Relaxed structures: Ga3Al2N2P3

Films of Ga3Al2N2P3 with (010) faces were cut to different thicknesses. Each has the bulk's composition, and bare surfaces. Indices refer to the conventional cell of the ordered crystal (Cm). The in-plane lattice was held at the bulk's, and all atoms relaxed.

Ga3Al2N2P3 (Cm), relaxed in HSE06:
{"group": "Cm", "cell": {"a": 11.952, "b": 3.559, "c": 8.741, "beta": 120.39}, "sites": [["Al", "2a", 0.2288, 0, 0.8527], ["Al", "2a", 0.3964, 0, 0.5509], ["Ga", "2a", 0.0803, 0.5, 0.4044], ["Ga", "2a", 0.3142, 0.5, 0.2009], ["Ga", "2a", 0.4758, 0.5, 0.9843], ["N", "2a", 0.3031, 0.5, 0.9668], ["N", "2a", 0.3939, 0, 0.3318], ["P", "2a", 0.0034, 0, 0.7381], ["P", "2a", 0.0986, 0.5, 0.1518], ["P", "2a", 0.2057, 0, 0.5683]]}

Ga3Al2N2P3 (Cm), relaxed in r2SCAN+D4:
{"group": "Cm", "cell": {"a": 11.905, "b": 3.549, "c": 8.713, "beta": 120.42}, "sites": [["Al", "2a", 0.229, 0, 0.8528], ["Al", "2a", 0.3963, 0, 0.5513], ["Ga", "2a", 0.0805, 0.5, 0.404], ["Ga", "2a", 0.3139, 0.5, 0.2008], ["Ga", "2a", 0.4765, 0.5, 0.9848], ["N", "2a", 0.303, 0.5, 0.9664], ["N", "2a", 0.3937, 0, 0.3317], ["P", "2a", 0.0034, 0, 0.7386], ["P", "2a", 0.0986, 0.5, 0.1518], ["P", "2a", 0.2051, 0, 0.5677]]}

The (010) surface of Ga3Al2N2P3 (Cm), 3.6 Å film, relaxed in HSE06:
20
Lattice="10.6565 0.0033 0 -2.2119 8.456 0 0 0 14.7773" pbc="T T F"
P 4.724 2.33 5.903
P 0.963 7.088 5.972
P 9.303 0.522 6.185
Al 3.093 0.857 6.666
N -0.249 3.856 7.125
N 5.919 5.612 7.145
Ga 5.629 7.443 7.129
Ga 4.609 4.268 7.179
Ga 9.091 2.558 7.304
Al -0.307 5.647 7.313
Al 6.127 1.42 7.464
Ga 2.657 6.785 7.473
Ga 0.387 0.038 7.598
N 1.697 1.383 7.632
Ga 1.407 3.214 7.648
N 3.973 8.086 7.652
Al 7.315 5.087 8.112
P 2.869 4.748 8.593
P 7.398 2.862 8.805
P -1.71 6.557 8.874

The (010) surface of Ga3Al2N2P3 (Cm), 3.6 Å film, relaxed in PBEsol:
20
Lattice="10.6263 0.0013 0 -2.2072 8.448 0 0 0 14.7773" pbc="T T F"
P 4.705 2.337 5.878
P 0.943 7.08 5.951
P 9.276 0.528 6.189
Al 3.099 0.85 6.687
N -0.255 3.849 7.134
N 5.911 5.601 7.107
Ga 5.618 7.434 7.131
Ga 4.593 4.26 7.171
Ga 9.056 2.546 7.335
Al -0.3 5.65 7.338
Al 6.117 1.427 7.439
Ga 2.64 6.769 7.442
Ga 0.384 0.035 7.606
Ga 1.409 3.21 7.646
N 3.954 8.074 7.644
N 1.702 1.376 7.671
Al 7.309 5.074 8.09
P 2.859 4.751 8.588
P 7.36 2.857 8.826
P -1.712 6.56 8.9

The (010) surface of Ga3Al2N2P3 (Cm), 3.6 Å film, relaxed in r2SCAN:
20
Lattice="10.6482 0.0013 0 -2.2118 8.4553 0 0 0 14.7773" pbc="T T F"
P 4.72 2.332 5.91
P 0.967 7.088 5.972
P 9.297 0.519 6.19
Al 3.091 0.855 6.668
N -0.25 3.854 7.122
N 5.914 5.609 7.135
Ga 5.624 7.442 7.128
Ga 4.598 4.27 7.172
Ga 9.083 2.551 7.309
Al -0.309 5.649 7.307
Al 6.121 1.422 7.47
Ga 2.653 6.778 7.468
Ga 0.38 0.041 7.606
N 1.696 1.381 7.643
Ga 1.406 3.213 7.649
N 3.968 8.082 7.655
Al 7.309 5.084 8.109
P 2.867 4.746 8.587
P 7.397 2.861 8.806
P -1.71 6.559 8.868

The (010) surface of Ga3Al2N2P3 (Cm), 3.6 Å film, relaxed in r2SCAN+D4:
20
Lattice="10.6102 0.002 0 -2.2034 8.43 0 0 0 14.7773" pbc="T T F"
P 4.707 2.329 5.901
P 0.965 7.063 5.961
P 9.265 0.518 6.18
Al 3.082 0.853 6.661
N -0.252 3.843 7.116
N 5.898 5.591 7.132
Ga 5.604 7.421 7.125
Ga 4.58 4.256 7.171
Ga 9.045 2.542 7.305
Al -0.31 5.636 7.303
Al 6.097 1.422 7.474
Ga 2.639 6.756 7.472
Ga 0.377 0.04 7.606
N 1.695 1.375 7.646
Ga 1.401 3.205 7.652
N 3.951 8.059 7.661
Al 7.286 5.069 8.117
P 2.858 4.732 8.597
P 7.371 2.849 8.816
P -1.699 6.543 8.876

The (010) surface of Ga3Al2N2P3 (Cm), 5.3 Å film, relaxed in HSE06:
30
Lattice="10.6565 0.0033 0 -2.2119 8.456 0 0 0 16.5545" pbc="T T F"
P 9.524 0.377 6.14
P 1.328 7.241 6.14
P 4.761 2.059 6.155
Ga 9.221 2.583 6.698
N 0.018 3.738 6.692
Ga 4.574 4.289 6.706
Al -0.143 5.536 6.725
N 5.806 5.688 6.742
Al 2.864 0.895 6.834
Ga 5.48 7.526 6.849
Ga 0.041 0.152 8.277
N 1.7 1.333 8.277
Al 5.818 1.449 8.277
P 7.542 3.038 8.277
Ga 1.069 3.259 8.277
P 2.897 4.728 8.277
Al 6.811 5.297 8.277
P 8.929 6.319 8.277
Ga 2.461 7.028 8.277
N 4.193 8.081 8.277
Al 2.864 0.895 9.721
Ga 5.48 7.526 9.706
Ga 4.574 4.289 9.848
Al -0.143 5.536 9.83
N 5.806 5.688 9.812
Ga 9.221 2.583 9.857
N 0.018 3.738 9.862
P 9.524 0.377 10.414
P 4.761 2.059 10.399
P 1.328 7.241 10.414

The (010) surface of Ga3Al2N2P3 (Cm), 5.3 Å film, relaxed in PBEsol:
30
Lattice="10.6263 0.0013 0 -2.2072 8.448 0 0 0 16.5545" pbc="T T F"
P 9.504 0.365 6.136
P 4.753 2.06 6.142
P 1.347 7.238 6.128
Ga 9.191 2.568 6.706
N 0.029 3.72 6.675
Ga 4.557 4.28 6.72
Al -0.124 5.529 6.731
N 5.795 5.68 6.723
Al 2.85 0.896 6.83
Ga 5.461 7.52 6.856
Ga 0.021 0.16 8.277
N 1.681 1.334 8.277
Al 5.775 1.454 8.277
P 7.513 3.033 8.277
Ga 1.059 3.251 8.277
P 2.872 4.732 8.277
Al 6.789 5.296 8.277
P 8.907 6.321 8.277
Ga 2.433 7.034 8.277
N 4.165 8.075 8.277
Al 2.85 0.896 9.724
Ga 5.461 7.52 9.699
Ga 9.191 2.568 9.849
Ga 4.557 4.28 9.834
Al -0.124 5.529 9.823
N 5.795 5.68 9.832
N 0.029 3.72 9.879
P 9.504 0.365 10.418
P 4.753 2.06 10.412
P 1.347 7.238 10.426

The (010) surface of Ga3Al2N2P3 (Cm), 5.3 Å film, relaxed in r2SCAN:
30
Lattice="10.6482 0.0013 0 -2.2118 8.4553 0 0 0 16.5545" pbc="T T F"
P 9.516 0.374 6.142
P 1.327 7.236 6.141
P 4.759 2.069 6.153
Ga 9.216 2.576 6.699
N 0.022 3.735 6.691
Ga 4.566 4.291 6.707
Al -0.149 5.534 6.718
N 5.803 5.686 6.74
Al 2.862 0.897 6.825
Ga 5.471 7.523 6.85
Ga 0.037 0.151 8.277
N 1.701 1.33 8.277
Al 5.813 1.454 8.277
P 7.543 3.036 8.277
Ga 1.073 3.258 8.277
P 2.896 4.724 8.277
Al 6.807 5.294 8.277
P 8.921 6.319 8.277
Ga 2.449 7.018 8.277
N 4.178 8.08 8.277
Al 2.862 0.897 9.73
Ga 5.471 7.523 9.705
Ga 4.566 4.291 9.848
Al -0.149 5.534 9.837
N 5.803 5.686 9.814
Ga 9.216 2.576 9.855
N 0.022 3.735 9.864
P 9.516 0.374 10.412
P 4.759 2.069 10.402
P 1.327 7.236 10.413

The (010) surface of Ga3Al2N2P3 (Cm), 5.3 Å film, relaxed in r2SCAN+D4:
30
Lattice="10.6102 0.002 0 -2.2034 8.43 0 0 0 16.5545" pbc="T T F"
P 9.484 0.371 6.14
P 1.328 7.214 6.138
P 4.743 2.062 6.151
Ga 9.181 2.568 6.698
N 0.026 3.721 6.688
Ga 4.548 4.278 6.705
Al -0.146 5.518 6.716
N 5.785 5.671 6.739
Al 2.849 0.894 6.823
Ga 5.449 7.505 6.849
Ga 0.033 0.151 8.277
N 1.694 1.325 8.277
Al 5.787 1.453 8.277
P 7.515 3.027 8.277
Ga 1.069 3.247 8.277
P 2.886 4.71 8.277
Al 6.784 5.28 8.277
P 8.893 6.301 8.277
Ga 2.438 6.999 8.277
N 4.162 8.058 8.277
Al 2.849 0.894 9.731
Ga 5.449 7.505 9.705
Ga 4.548 4.278 9.849
Al -0.146 5.518 9.839
N 5.785 5.671 9.816
Ga 9.181 2.568 9.857
N 0.026 3.721 9.866
P 9.484 0.371 10.414
P 4.743 2.062 10.404
P 1.328 7.214 10.416

The (010) surface of Ga3Al2N2P3 (Cm), 7.1 Å film, relaxed in HSE06:
40
Lattice="10.6565 0.0033 0 -2.2119 8.456 0 0 0 18.3318" pbc="T T F"
P 9.529 0.388 6.048
P 4.797 2.042 6.088
P 1.27 7.256 6.106
Ga 9.258 2.57 6.754
N 0.034 3.755 6.81
Ga 4.608 4.217 6.808
Al -0.135 5.55 6.832
Al 2.941 0.918 6.937
N 5.789 5.66 6.896
Ga 5.575 7.51 6.929
Ga 0.122 0.151 8.085
Al 5.933 1.398 8.103
Ga 2.542 6.983 8.093
N 4.24 8.026 8.247
N 1.706 1.371 8.275
P 7.605 3.035 8.28
Ga 1.06 3.283 8.343
P 2.956 4.701 8.341
Al 6.815 5.248 8.348
P 8.908 6.305 8.297
P 9.39 0.474 9.99
Al 2.593 1.018 9.983
P 4.686 2.075 10.035
Ga 5.282 7.513 9.989
N 0.018 3.796 10.085
N 5.928 5.6 10.057
P 1.171 7.262 10.052
Ga 8.976 2.757 10.239
Ga 4.344 4.38 10.247
Al -0.501 5.624 10.229
N 1.566 1.43 11.436
Ga 1.352 3.28 11.403
Al 7.164 5.147 11.395
Al 6.299 1.323 11.5
N 4.256 7.985 11.521
Ga -1.827 8.444 11.523
Ga 2.823 6.796 11.578
P 7.704 3.03 12.225
P -1.637 6.268 12.244
P 3.095 4.615 12.283

The (010) surface of Ga3Al2N2P3 (Cm), 7.1 Å film, relaxed in PBEsol:
40
Lattice="10.6263 0.0013 0 -2.2072 8.448 0 0 0 18.3318" pbc="T T F"
P 9.514 0.38 6.05
P 4.793 2.036 6.077
P 1.28 7.255 6.094
Ga 9.235 2.555 6.77
N 0.048 3.741 6.802
Ga 4.588 4.203 6.816
Al -0.12 5.547 6.843
N 5.775 5.649 6.862
Ga 5.56 7.503 6.932
Al 2.936 0.918 6.95
Ga 0.11 0.159 8.095
Al 5.904 1.397 8.105
Ga 2.522 6.98 8.09
N 4.221 8.013 8.25
N 1.692 1.372 8.289
P 7.581 3.031 8.285
P 2.937 4.7 8.338
Al 6.789 5.243 8.336
P 8.876 6.306 8.294
Ga 1.054 3.279 8.354
P 9.353 0.477 9.994
Al 2.579 1.018 9.996
P 4.667 2.082 10.038
N 5.902 5.597 10.043
P 1.164 7.254 10.047
Ga 5.263 7.504 9.978
N 0.011 3.789 10.082
Ga 8.939 2.756 10.242
Ga 4.32 4.383 10.236
Al -0.512 5.62 10.227
Ga 1.351 3.279 11.4
Al 7.145 5.142 11.382
Al 6.297 1.324 11.489
N 1.566 1.425 11.47
N 4.258 7.966 11.53
Ga -1.828 8.426 11.516
Ga 2.818 6.779 11.562
P 7.697 3.032 12.238
P 3.097 4.603 12.282
P -1.624 6.26 12.254

The (010) surface of Ga3Al2N2P3 (Cm), 7.1 Å film, relaxed in r2SCAN:
40
Lattice="10.6482 0.0013 0 -2.2118 8.4553 0 0 0 18.3318" pbc="T T F"
P 9.523 0.384 6.054
P 4.791 2.053 6.089
P 1.274 7.249 6.11
Ga 9.255 2.562 6.756
N 0.041 3.748 6.807
Ga 4.597 4.223 6.807
Al -0.138 5.545 6.822
Al 2.933 0.918 6.92
N 5.784 5.66 6.892
Ga 5.563 7.51 6.929
Ga 0.117 0.149 8.089
Al 5.925 1.402 8.104
Ga 2.532 6.976 8.098
N 4.229 8.026 8.249
N 1.708 1.366 8.275
P 7.603 3.034 8.272
Ga 1.065 3.282 8.342
P 2.953 4.7 8.34
Al 6.813 5.245 8.346
P 8.903 6.304 8.288
P 9.383 0.473 9.992
Al 2.595 1.017 9.986
P 4.684 2.076 10.044
Ga 5.283 7.51 9.99
N 0.01 3.798 10.083
N 5.926 5.594 10.057
P 1.173 7.261 10.06
Ga 8.962 2.749 10.233
Ga 4.335 4.377 10.243
Al -0.505 5.629 10.228
N 1.566 1.432 11.439
Ga 1.344 3.282 11.402
Al 7.151 5.146 11.411
Al 6.292 1.318 11.51
N 4.26 7.977 11.525
Ga -1.833 8.45 11.525
Ga 2.824 6.789 11.576
P 7.704 3.022 12.222
P -1.639 6.28 12.243
P 3.093 4.611 12.277

The (010) surface of Ga3Al2N2P3 (Cm), 7.1 Å film, relaxed in r2SCAN+D4:
40
Lattice="10.6102 0.002 0 -2.2034 8.43 0 0 0 18.3318" pbc="T T F"
P 9.491 0.382 6.052
P 4.778 2.046 6.089
P 1.274 7.228 6.108
Ga 9.22 2.554 6.756
N 0.046 3.735 6.805
Ga 4.578 4.209 6.81
Al -0.135 5.529 6.821
Al 2.921 0.917 6.921
N 5.765 5.643 6.892
Ga 5.542 7.49 6.929
Ga 0.115 0.149 8.088
Al 5.902 1.4 8.106
Ga 2.521 6.956 8.099
N 1.701 1.362 8.277
P 7.576 3.025 8.275
Ga 1.059 3.272 8.346
P 2.942 4.686 8.345
Al 6.788 5.231 8.347
P 8.872 6.287 8.289
N 4.214 8.003 8.252
P 9.348 0.472 9.987
Al 2.585 1.015 9.985
P 4.669 2.071 10.043
Ga 5.262 7.488 9.985
N 0.01 3.787 10.079
N 5.905 5.578 10.055
P 1.169 7.239 10.057
Ga 8.927 2.742 10.232
Ga 4.319 4.365 10.244
Al -0.505 5.614 10.226
N 1.561 1.428 11.44
Ga 1.339 3.274 11.402
Al 7.125 5.133 11.411
Al 6.271 1.315 11.511
N 4.249 7.951 11.527
Ga -1.829 8.423 11.522
Ga 2.813 6.768 11.576
P 7.681 3.014 12.224
P -1.629 6.26 12.243
P 3.084 4.596 12.28
